Relaxed structures: WN2

In WN2, every W atom was replaced by Mo or Te. Each began in the structure of WN2, and the atoms and the lattice relaxed within its symmetry.

WN2 (P63/mmc), relaxed in PBEsol (VASP):
{"group": "P6_3/mmc", "cell": {"a": 2.905, "c": 7.75}, "sites": [["N", "4e", 0, 0, 0.0901], ["W", "2d", "1/3", "2/3", 0.75]]}

WN2 (P63/mmc), relaxed in PW91 (GPAW):
{"group": "P6_3/mmc", "cell": {"a": 2.931, "c": 7.778}, "sites": [["N", "4e", 0, 0, 0.0904], ["W", "2d", "1/3", "2/3", 0.75]]}

WN2 (P63/mmc), relaxed in r2SCAN (VASP):
{"group": "P6_3/mmc", "cell": {"a": 2.914, "c": 7.755}, "sites": [["N", "4e", 0, 0, 0.0903], ["W", "2d", "1/3", "2/3", 0.75]]}

WN2 (P63/mmc), relaxed in AM05 (SIESTA):
{"group": "P6_3/mmc", "cell": {"a": 2.902, "c": 7.771}, "sites": [["N", "4e", 0, 0, 0.0908], ["W", "2d", "1/3", "2/3", 0.75]]}

MoN2 (P63/mmc), relaxed in PBEsol (VASP):
{"group": "P6_3/mmc", "cell": {"a": 2.892, "c": 7.712}, "sites": [["Mo", "2d", "1/3", "2/3", 0.75], ["N", "4e", 0, 0, 0.0892]]}

MoN2 (P63/mmc), relaxed in PW91 (GPAW):
{"group": "P6_3/mmc", "cell": {"a": 2.922, "c": 7.739}, "sites": [["Mo", "2d", "1/3", "2/3", 0.75], ["N", "4e", 0, 0, 0.0892]]}

MoN2 (P63/mmc), relaxed in AM05 (SIESTA):
{"group": "P6_3/mmc", "cell": {"a": 2.892, "c": 7.733}, "sites": [["Mo", "2d", "1/3", "2/3", 0.75], ["N", "4e", 0, 0, 0.0899]]}

TeN2 (P63/mmc), held on the lattice of WN2, relaxed in PBEsol (VASP):
{"group": "P6_3/mmc", "cell": {"a": 2.905, "c": 7.75}, "sites": [["N", "4e", 0, 0, 0.0815], ["Te", "2d", "1/3", "2/3", 0.75]]}
